Relaxed structures: Cd4SeTe3

In Cd4SeTe3, a fraction x of the Cd atoms was replaced by Hg. Every composition used one cell of 8 atoms with 4 of these sites, and the atoms and the lattice relaxed.

Cd3HgSeTe3 (Cm), relaxed in PBE (VASP):
{"group": "Cm", "cell": {"a": 17.091, "b": 4.614, "c": 7.984, "beta": 117.83}, "sites": [["Cd", "2a", 0.0078, 0.5, 0.1866], ["Cd", "2a", 0.241, 0, 0.5759], ["Cd", "2a", 0.2519, 0.5, 0.0797], ["Hg", "2a", 0.4984, 0.5, 0.6595], ["Se", "2a", 0.0615, 0, 0.3961], ["Te", "2a", 0.0636, 0.5, 0.8969], ["Te", "2a", 0.3084, 0.5, 0.475], ["Te", "2a", 0.3174, 0, 0.9803]]}

Cd2Hg2SeTe3 (Cm), relaxed in r2SCAN (VASP):
{"group": "Cm", "cell": {"a": 16.918, "b": 4.586, "c": 7.883, "beta": 117.57}, "sites": [["Cd", "2a", 0.26, 0.5, 0.0961], ["Cd", "2a", 0.4989, 0.5, 0.6514], ["Hg", "2a", 0.2478, 0, 0.5847], ["Hg", "2a", 0.495, 0, 0.1655], ["Se", "2a", 0.4385, 0.5, 0.2712], ["Te", "2a", 0.1844, 0.5, 0.352], ["Te", "2a", 0.1888, 0, 0.8641], ["Te", "2a", 0.4365, 0, 0.7649]]}

Cd2Hg2SeTe3 (Cm), relaxed in PBE (VASP):
{"group": "Cm", "cell": {"a": 17.114, "b": 4.634, "c": 7.974, "beta": 117.66}, "sites": [["Cd", "2a", 0.259, 0.5, 0.0946], ["Cd", "2a", 0.4989, 0.5, 0.6521], ["Hg", "2a", 0.2486, 0, 0.5844], ["Hg", "2a", 0.495, 0, 0.1672], ["Se", "2a", 0.4378, 0.5, 0.2716], ["Te", "2a", 0.1846, 0.5, 0.3516], ["Te", "2a", 0.1888, 0, 0.8623], ["Te", "2a", 0.4372, 0, 0.7662]]}

CdHg3SeTe3 (Cm), relaxed in PBE (VASP):
{"group": "Cm", "cell": {"a": 17.15, "b": 4.627, "c": 8.009, "beta": 117.78}, "sites": [["Cd", "2a", 0.492, 0, 0.8113], ["Hg", "2a", 0.001, 0, 0.3415], ["Hg", "2a", 0.2501, 0, 0.9231], ["Hg", "2a", 0.2569, 0.5, 0.4222], ["Se", "2a", 0.4386, 0.5, 0.6037], ["Te", "2a", 0.1825, 0.5, 0.0184], ["Te", "2a", 0.1909, 0, 0.5257], ["Te", "2a", 0.438, 0, 0.104]]}

Hg4SeTe3 (Cm), relaxed in PBE (VASP):
{"group": "Cm", "cell": {"a": 17.189, "b": 4.644, "c": 8.016, "beta": 117.79}, "sites": [["Hg", "2a", 0.0064, 0.5, 0.1814], ["Hg", "2a", 0.2428, 0, 0.579], ["Hg", "2a", 0.2506, 0.5, 0.0822], ["Hg", "2a", 0.4998, 0.5, 0.6564], ["Se", "2a", 0.062, 0, 0.3962], ["Te", "2a", 0.0625, 0.5, 0.8935], ["Te", "2a", 0.3099, 0.5, 0.4785], ["Te", "2a", 0.316, 0, 0.9828]]}
